Relaxed structures: BaTe3

In BaTe3, every Ba atom was replaced by Be or Mg. Each began in the structure of BaTe3, and the atoms and the lattice relaxed within its symmetry.

BaTe3 (P-421m), relaxed in PBEsol (VASP):
{"group": "P-42_1m", "cell": {"a": 7.92, "c": 4.254}, "sites": [["Ba", "2a", 0, 0, 0], ["Te", "2c", 0, 0.5, 0.9831], ["Te", "4e", 0.1929, 0.6929, 0.499]]}
